Relaxed structures: ZrW3Si4

In ZrW3Si4, every Zr atom was replaced by V, Nb or Hf. Each began in the structure of ZrW3Si4, and the atoms and the lattice relaxed within its symmetry.

NbW3Si4 (Pmm2), held on the lattice of ZrW3Si4, relaxed in PBEsol (VASP):
{"group": "Pmm2", "cell": {"a": 3.099, "b": 7.634, "c": 5.183}, "sites": [["Nb", "1a", 0, 0, 0.9702], ["Si", "2g", 0, 0.2515, 0.6272], ["Si", "2h", 0.5, 0.2571, 0.136], ["W", "1b", 0, 0.5, 0.9688], ["W", "1c", 0.5, 0, 0.4701], ["W", "1d", 0.5, 0.5, 0.4706]]}
